K2TlVSe4 (I-42m)

The starting structure is a calculated one from the Open Quantum Materials Database.

VASP relaxed the cell in r2SCAN, with PBE PAW potentials (K_sv, V_sv, Se, Tl_d), a 500 eV cutoff, Gaussian smearing of 0.02 eV. That geometry also served for the hybrid HSE06 (VASP). A copy was also relaxed with PBEsol (VASP) and the machine-learned potential PET-OMat-S.

Computing times, on virtual CPUs of a shared Intel Xeon server
Method | k-points | One run
r2SCAN (VASP) | 5×5×5 | not given
r2SCAN (GPAW) | 5×5×5 | 2.6 min on 6 CPUs
PBEsol (VASP) | 5×5×5 | not given
r2SCAN-L (VASP) | 5×5×5 | not given
HSE06 (VASP) | 3×3×3 | not given
PET-OMat-S | n/a | under 1 s on 1 CPU
One run is the wall time to compute the 8-atom cell from scratch, at fixed geometry with those k-points, plus any analysis of its bands, orbitals and charges, which differs between methods.

Spin-orbit coupling is left out of the properties listed below, though the crystal holds Tl.

The crystal is tetragonal (I-42m). Its primitive cell in extended XYZ format, in Å:
8
Lattice="-3.9711 3.9711 3.8838 3.9711 -3.9711 3.8838 3.9711 3.9711 -3.8838" pbc="T T T"
K 3.971 0 0
K 0 3.971 0
V 0 0 3.884
Se -1.292 1.292 2.504
Se 1.292 1.292 5.264
Se 1.292 -1.292 2.504
Se 2.679 2.679 1.38
Tl 0 0 0

Property | r2SCAN | HSE06 | PBEsol | PET-OMat-S
Band gap (eV) | 1.48 | 2.19 | 1.18 | n/a
Formation energy (eV/atom) | −1.047 | n/a | −0.834 | −0.886
Volume per atom (Å³) | 30.62 | n/a | 29.26 | 32.02
Harmonic-mean electron mass (m_e) | 1.278 | n/a | 1.137 | n/a
Harmonic-mean hole mass (m_e) | 1.00 | n/a | n/a | n/a
Highest TO phonon at Γ (cm⁻¹) | n/a | n/a | 372 | 364

In r2SCAN the gap is direct; the valence edge is mainly Se p; the conduction edge is mainly V d.

At 0 K, PBEsol finds almost no stiffness against one strain.